Relaxed structures: ScIn2AlO6

Biaxial strain was applied to ScIn2AlO6 in the (010) plane. Positive strain is tensile. Indices refer to the conventional cell of the ordered crystal (Cm). The atoms and the rest of the lattice relaxed, so that the only stress is the imposed one.

ScIn2AlO6 (Cm), -2% biaxial strain in the (010) plane, relaxed in LDA:
{"group": "Cm", "cell": {"a": 11.241, "b": 3.155, "c": 6.48, "beta": 104.6}, "sites": [["Al", "2a", 0.1561, 0.5, 0.3429], ["In", "2a", 0.1319, 0, 0.8346], ["In", "2a", 0.3788, 0.5, 0.1757], ["O", "2a", 0.0161, 0.5, 0.7862], ["O", "2a", 0.1509, 0, 0.5132], ["O", "2a", 0.2048, 0, 0.1618], ["O", "2a", 0.2912, 0.5, 0.8506], ["O", "2a", 0.3297, 0.5, 0.4619], ["O", "2a", 0.4966, 0, 0.2109], ["Sc", "2a", 0.3439, 0, 0.6622]]}

ScIn2AlO6 (Cm), -1% biaxial strain in the (010) plane, relaxed in LDA:
{"group": "Cm", "cell": {"a": 11.356, "b": 3.13, "c": 6.547, "beta": 104.6}, "sites": [["Al", "2a", 0.1558, 0.5, 0.3427], ["In", "2a", 0.1327, 0, 0.8339], ["In", "2a", 0.3777, 0.5, 0.1762], ["O", "2a", 0.0158, 0.5, 0.785], ["O", "2a", 0.1524, 0, 0.5139], ["O", "2a", 0.204, 0, 0.1605], ["O", "2a", 0.2916, 0.5, 0.8516], ["O", "2a", 0.329, 0.5, 0.461], ["O", "2a", 0.4966, 0, 0.2129], ["Sc", "2a", 0.3444, 0, 0.6623]]}

ScIn2AlO6 (Cm), +1% biaxial strain in the (010) plane, relaxed in LDA:
{"group": "Cm", "cell": {"a": 11.585, "b": 3.086, "c": 6.679, "beta": 104.6}, "sites": [["Al", "2a", 0.1552, 0.5, 0.3427], ["In", "2a", 0.1341, 0, 0.8327], ["In", "2a", 0.3757, 0.5, 0.1773], ["O", "2a", 0.0154, 0.5, 0.782], ["O", "2a", 0.1552, 0, 0.5148], ["O", "2a", 0.2027, 0, 0.1583], ["O", "2a", 0.292, 0.5, 0.8533], ["O", "2a", 0.328, 0.5, 0.4598], ["O", "2a", 0.4964, 0, 0.2167], ["Sc", "2a", 0.3452, 0, 0.6623]]}

ScIn2AlO6 (Cm), +2% biaxial strain in the (010) plane, relaxed in LDA:
{"group": "Cm", "cell": {"a": 11.7, "b": 3.067, "c": 6.745, "beta": 104.6}, "sites": [["Al", "2a", 0.1549, 0.5, 0.3428], ["In", "2a", 0.1348, 0, 0.8322], ["In", "2a", 0.3748, 0.5, 0.1779], ["O", "2a", 0.0153, 0.5, 0.7806], ["O", "2a", 0.1564, 0, 0.5149], ["O", "2a", 0.2023, 0, 0.1575], ["O", "2a", 0.292, 0.5, 0.8539], ["O", "2a", 0.3277, 0.5, 0.4594], ["O", "2a", 0.4963, 0, 0.2186], ["Sc", "2a", 0.3456, 0, 0.6622]]}

ScIn2AlO6 (Cm), +2% biaxial strain in the (010) plane, other dimensions held, relaxed in LDA:
{"group": "Cm", "cell": {"a": 11.7, "b": 3.107, "c": 6.745, "beta": 104.6}, "sites": [["Al", "2a", 0.1547, 0.5, 0.3438], ["In", "2a", 0.1344, 0, 0.8323], ["In", "2a", 0.3751, 0.5, 0.1779], ["O", "2a", 0.016, 0.5, 0.779], ["O", "2a", 0.1566, 0, 0.515], ["O", "2a", 0.202, 0, 0.1569], ["O", "2a", 0.2929, 0.5, 0.8536], ["O", "2a", 0.327, 0.5, 0.4594], ["O", "2a", 0.4957, 0, 0.2205], ["Sc", "2a", 0.3456, 0, 0.6615]]}
